Relaxed structures: CsKZn2Sb2

In CsKZn2Sb2, a fraction x of the Sb atoms was replaced by P. Every composition used one cell of 12 atoms with 4 of these sites, and the atoms and the lattice relaxed.

CsKZn2Sb2 (C2/m), relaxed in r2SCAN (VASP):
{"group": "C2/m", "cell": {"a": 7.874, "b": 4.549, "c": 11.352, "beta": 90.01}, "sites": [["Cs", "2a", 0, 0, 0], ["K", "2c", 0, 0, 0.5], ["Sb", "4i", 0.1673, 0.5, 0.7328], ["Zn", "4i", 0.1661, 0.5, 0.2701]]}

CsKZn2Sb2 (C2/m), relaxed in PBEsol (VASP):
{"group": "C2/m", "cell": {"a": 7.822, "b": 4.523, "c": 11.157, "beta": 90.02}, "sites": [["Cs", "2a", 0, 0, 0], ["K", "2c", 0, 0, 0.5], ["Sb", "4i", 0.1669, 0.5, 0.2655], ["Zn", "4i", 0.1667, 0.5, 0.7304]]}

Cs2K2Zn4Sb3P (Cm), relaxed in PBEsol (VASP):
{"group": "Cm", "cell": {"a": 23.427, "b": 4.411, "c": 7.643, "beta": 108.99}, "sites": [["Cs", "2a", 0.0022, 0.5, 0.496], ["Cs", "2a", 0.0024, 0, 0.0103], ["K", "2a", 0.2472, 0, 0.2526], ["K", "2a", 0.2485, 0.5, 0.7451], ["P", "2a", 0.1336, 0, 0.4653], ["Sb", "2a", 0.1321, 0.5, 0.9646], ["Sb", "2a", 0.3659, 0, 0.0332], ["Sb", "2a", 0.3689, 0.5, 0.5361], ["Zn", "2a", 0.134, 0, 0.7758], ["Zn", "2a", 0.1343, 0.5, 0.3223], ["Zn", "2a", 0.3645, 0.5, 0.1983], ["Zn", "2a", 0.3664, 0, 0.7004]]}

CsKZn2SbP (C2/m), relaxed in PBEsol (VASP):
{"group": "C2/m", "cell": {"a": 23.236, "b": 4.277, "c": 7.436, "beta": 108.64}, "sites": [["Cs", "4i", 0.2499, 0.5, 0.7634], ["K", "2a", 0, 0, 0], ["K", "2d", 0, 0.5, 0.5], ["P", "4i", 0.1152, 0, 0.7857], ["Sb", "4i", 0.1192, 0.5, 0.2858], ["Zn", "4i", 0.1151, 0.5, 0.9273], ["Zn", "4i", 0.1169, 0, 0.4762]]}

Cs2K2Zn4SbP3 (Cm), relaxed in PBEsol (VASP):
{"group": "Cm", "cell": {"a": 22.936, "b": 4.175, "c": 7.243, "beta": 108.39}, "sites": [["Cs", "2a", 0.0027, 0.5, 0.5084], ["Cs", "2a", 0.0031, 0, 0.9959], ["K", "2a", 0.2469, 0, 0.2491], ["K", "2a", 0.2476, 0.5, 0.7434], ["P", "2a", 0.132, 0, 0.4648], ["P", "2a", 0.1338, 0.5, 0.9667], ["P", "2a", 0.3656, 0.5, 0.5369], ["Sb", "2a", 0.3685, 0, 0.0332], ["Zn", "2a", 0.133, 0.5, 0.299], ["Zn", "2a", 0.1343, 0, 0.8005], ["Zn", "2a", 0.366, 0, 0.6771], ["Zn", "2a", 0.3664, 0.5, 0.2251]]}

CsKZn2P2 (C2/m), relaxed in r2SCAN (VASP):
{"group": "C2/m", "cell": {"a": 7.059, "b": 4.077, "c": 10.925, "beta": 90.04}, "sites": [["Cs", "2a", 0, 0, 0], ["K", "2c", 0, 0, 0.5], ["P", "4i", 0.1665, 0.5, 0.2676], ["Zn", "4i", 0.1668, 0.5, 0.7318]]}

CsKZn2P2 (C2/m), relaxed in PBEsol (VASP):
{"group": "C2/m", "cell": {"a": 7.025, "b": 4.059, "c": 10.761, "beta": 90.0}, "sites": [["Cs", "2a", 0, 0, 0], ["K", "2c", 0, 0, 0.5], ["P", "4i", 0.1674, 0.5, 0.266], ["Zn", "4i", 0.1659, 0.5, 0.733]]}
